Computed properties of Al5PAs4 (Imm2)

The starting structure is that of AlAs (F-43m), with 1/5 of the As replaced by P in one ordered arrangement.

How was it computed?
The geometry is from PBEsol (GPAW, 350 eV cutoff) under symmetry constraints. Single-point runs followed with the hybrid HSE06+D3(BJ) (VASP). Values from the machine-learned potential PET-MAD-S 1.6 follow a separate relaxation.

Computing times, on virtual CPUs of a shared server
Method | k-points | One run
PBEsol (GPAW) | 6×6×6 | 2.6 min on 2 CPUs
r2SCAN (GPAW) | 6×6×6 | 11 min on 2 CPUs
HSE06+D3(BJ) (VASP) | 4×4×4 | not given
PET-MAD-S 1.6 | n/a | under 1 s on 1 CPU
One run is the wall time to compute the 10-atom cell from scratch, at fixed geometry with those k-points, plus any analysis of its bands, orbitals and charges, which differs between methods.

The formation energy's elemental references include orthorhombic P.

Where are the atoms?
The crystal is orthorhombic (Imm2). Its primitive cell in extended XYZ format, in Å:
10
Lattice="-3.9925 0 0 0 0 -5.6366 1.9962 -9.975 -2.8183" pbc="T T T"
Al 0 -3.992 -5.654
Al -1.996 -1.928 -2.837
Al 0 0 -5.563
Al 0 -8.047 -5.655
Al -1.996 -5.983 -2.836
P -1.996 0 -4.231
As -1.996 -3.959 -4.229
As 0 -1.964 -1.407
As -1.996 -8.011 -4.225
As 0 -6.016 -7.047

What does the calculation predict?
Method | Band gap (eV) | Formation energy (eV/atom) | Volume per atom (Å³) | Bulk modulus (GPa)
PBEsol | 1.30 | −0.458 | 22.45 | 75
HSE06+D3(BJ) | 2.10 | n/a | n/a | n/a
PET-MAD-S 1.6 | n/a | −0.636 | 22.43 | 70

In PBEsol the valence edge is mainly As p; the conduction edge is mainly Al p and As s.

What is known of its stability?
At 0 K, PBEsol finds no imaginary vibration at the zone centre.